Relaxed structures: Li4BaN2

Films of Li4BaN2 with (110) faces were cut to different thicknesses. Each has the bulk's composition, and bare surfaces. Indices refer to the conventional cell of the ordered crystal (I41/amd). The in-plane lattice was held at the bulk's, and all atoms relaxed.

The (110) surface of Li4BaN2 (I41/amd), 4.1 Å film, relaxed in PBE (Quantum ESPRESSO):
21
Lattice="5.4575 0 0 -2.7287 14.1582 0 0 0 15.7341" pbc="T T F"
Li 2.354 8.759 5.296
Li 1.739 12.478 5.296
Li 2.836 0.55 6.522
Ba 3.411 3.54 6.517
Li 3.986 6.529 6.522
N 3.495 8.401 6.617
N 0.598 12.836 6.617
N 2.047 1.895 7.867
N -0.682 5.185 7.867
Li -0.682 7.874 7.867
Li 2.047 8.175 7.867
Ba -0.682 10.619 7.867
Li 2.047 13.062 7.867
Li -0.682 13.364 7.867
N 0.598 8.401 9.117
N -1.963 12.836 9.117
Li 1.257 0.55 9.212
Ba 0.682 3.54 9.217
Li 0.107 6.529 9.212
Li 1.739 8.759 10.438
Li 2.354 12.478 10.438

The (110) surface of Li4BaN2 (I41/amd), 5.5 Å film, relaxed in PBE (Quantum ESPRESSO):
28
Lattice="5.4575 0 0 -2.7287 14.1582 0 0 0 17.1011" pbc="T T F"
Ba -0.682 10.619 5.869
Li 0.828 1.559 6.327
Li 0.537 5.52 6.327
Li 3.764 7.247 6.465
Li 0.329 13.991 6.465
N 3.38 9.005 7.214
N 0.713 12.232 7.214
N 2.128 1.119 7.507
N -0.764 5.96 7.507
Li 1.937 7.976 8.017
Li 2.156 13.261 8.017
Ba 3.411 3.54 8.135
Li -0.623 8.144 8.221
Li -0.741 13.093 8.221
Li 0.741 1.065 8.88
Li 0.623 6.014 8.88
Ba 2.047 10.619 8.966
Li 3.301 0.897 9.084
Li 3.521 6.182 9.084
N 0.764 8.198 9.594
N -2.128 13.039 9.594
N 4.744 1.926 9.887
N 2.078 5.153 9.887
Li 5.128 0.168 10.636
Li 1.694 6.911 10.636
Li -0.537 8.638 10.774
Li -0.828 12.599 10.774
Ba 0.682 3.54 11.232

The (110) surface of Li4BaN2 (I41/amd), 6.8 Å film, relaxed in PBE (Quantum ESPRESSO):
35
Lattice="5.4575 0 0 -2.7287 14.1582 0 0 0 18.4681" pbc="T T F"
Ba 3.411 3.54 6.187
Li 1.803 0.126 6.61
Li -0.438 6.953 6.61
N 3.513 8.298 6.984
N 0.58 12.939 6.984
Li 3.831 0.547 7.215
Li 2.991 6.532 7.215
Ba -0.682 10.619 7.291
N 2.297 1.824 7.709
N -0.932 5.255 7.709
Li 1.86 8.759 7.698
Li 2.233 12.478 7.698
Li -1.003 8.027 8.596
Li -0.361 13.211 8.596
Li 0.682 0.519 9.234
Li 3.411 1.905 9.234
Ba 0.682 3.54 9.234
Li 3.411 5.174 9.234
Li 0.682 6.56 9.234
N 0.682 8.619 9.234
N -2.047 12.619 9.234
Li 2.367 8.027 9.873
Li 1.726 13.211 9.873
N 4.525 1.824 10.759
N 2.297 5.255 10.759
Li -0.496 8.759 10.77
Li -0.869 12.478 10.77
Ba 2.047 10.619 11.177
Li 2.991 0.547 11.253
Li 3.831 6.532 11.253
N 3.309 8.298 11.484
N 0.784 12.939 11.484
Li 5.019 0.126 11.858
Li 1.803 6.953 11.858
Ba 3.411 3.54 12.282
